Crystal record: K2CaSnGeS4 (Cm)

K2CaSnGeS4 was derived from K2CaSn2S4 (C2/m) by replacing 50% of the Sn by Ge in an ordered pattern.

PBEsol: plane-wave DFT (our DFT code), gave the structure
HSE06: hybrid DFT (our DFT code), at the PBEsol geometry
RS-DDH+SOC: dielectric-dependent hybrid DFT (our DFT code), at the PBEsol geometry

Computing times, on virtual CPUs of a shared AMD EPYC server
Method | k-points | One run
PBEsol (our DFT code) | 7×7×7 | 1.7 min on 1 CPU
r2SCAN (our DFT code) | 7×7×7 | 77 s on 1 CPU
HSE06 (our DFT code) | 4×4×4 | 61 s on 2 CPUs
RS-DDH+SOC (our DFT code) | 4×4×4 | 3 min on 8 CPUs
One run is the wall time to compute the 9-atom cell from scratch, at fixed geometry with those k-points, plus any analysis of its bands, orbitals and charges, which differs between methods. One run of RS-DDH+SOC (our DFT code) leaves out the run for its permittivity.

An atom moved by 0.8 Å as the cell relaxed, so its bonds may not be those that it was built with. The cell's proportions changed by 44% as it relaxed. The formation energy's elemental references include the S8 molecule. RS-DDH is a range-separated dielectric-dependent hybrid on PBE, with a quarter of exact exchange within the Thomas-Fermi range and a share 1/ε∞ beyond it. By the cell's electronic permittivity in r2SCAN, 1/ε∞ is 15.7%.

The crystal is monoclinic (Cm). Its primitive cell in extended XYZ format, in Å:
9
Lattice="0 -3.9072 0 -3.9637 1.9536 -7.4706 4.0989 1.9536 -7.129" pbc="T T T"
S 0.65 0 -11.877
S -0.424 0 -2.74
S -1.986 0 -8.093
S 2.079 0 -6.639
K -0.5 -1.954 -5.591
K 0.718 1.954 -8.952
Ca -3.956 1.954 -7.483
Ge 1.106 -1.954 -2.761
Sn -1.11 1.954 -11.734

Property | Method and value
Band gap (eV) | PBEsol gives 0.99, HSE06 gives 1.52, RS-DDH+SOC gives 1.67
Formation energy (eV/atom) | PBEsol gives −1.098
Volume per atom (Å³) | PBEsol gives 25.56
Bulk modulus (GPa) | PBEsol gives 27
Harmonic-mean electron mass (m_e) | PBEsol gives 0.424
Shear modulus (GPa) | PBEsol gives 12

In PBEsol the gap is indirect. GAM in the program VASP has no result, as its relaxation didn't settle in 14 steps.

At 0 K, PBEsol finds no imaginary vibration at the zone centre, though the machine-learned potential SevenNet-0+D3(BJ) finds it unstable against strain.